Relaxed structures: GaAlSb2

Superlattices of GaAlSb2 and GaInSb2 were built with (100) interfaces. Each has n planes of Al and then n of In, and n was varied. Indices refer to the conventional cell of the ordered crystal (P-4m2). On the cubic axes of the simpler crystal in which Al and Ga aren't told apart, (100) is of the type {110}. Each stands free: its atoms and lattice relaxed, so the two kinds of layer share one in-plane lattice. The two pure crystals are given unstrained, in the same structure.

Ga2AlInSb4 (Pmm2), 2 + 2 superlattice, relaxed in PBE (VASP):
{"group": "Pmm2", "cell": {"a": 4.471, "b": 18.075, "c": 6.282}, "sites": [["Al", "2h", 0.5, 0.3792, 0.497], ["Ga", "1a", 0, 0, 0.0021], ["Ga", "1b", 0, 0.5, 0.9958], ["Ga", "2g", 0, 0.2559, 0.9988], ["In", "2h", 0.5, 0.1295, 0.4998], ["Sb", "1c", 0.5, 0, 0.2422], ["Sb", "1d", 0.5, 0.5, 0.2438], ["Sb", "2g", 0, 0.1276, 0.7764], ["Sb", "2g", 0, 0.3775, 0.7438], ["Sb", "2h", 0.5, 0.2591, 0.2423]]}

Ga2AlInSb4 (Pmm2), 3 + 3 superlattice, relaxed in PBE (VASP):
{"group": "Pmm2", "cell": {"a": 4.476, "b": 26.922, "c": 6.313}, "sites": [["Al", "1d", 0.5, 0.5, 0.4968], ["Al", "2h", 0.5, 0.3385, 0.498], ["Ga", "2g", 0, 0.0852, 0.0026], ["Ga", "2g", 0, 0.2559, 0.9995], ["Ga", "2g", 0, 0.4185, 0.9966], ["In", "1c", 0.5, 0, 0.5011], ["In", "2h", 0.5, 0.1722, 0.5005], ["Sb", "1a", 0, 0, 0.7755], ["Sb", "1b", 0, 0.5, 0.7436], ["Sb", "2g", 0, 0.1703, 0.7751], ["Sb", "2g", 0, 0.3369, 0.7433], ["Sb", "2h", 0.5, 0.0859, 0.2413], ["Sb", "2h", 0.5, 0.2585, 0.2414], ["Sb", "2h", 0.5, 0.4191, 0.2432]]}
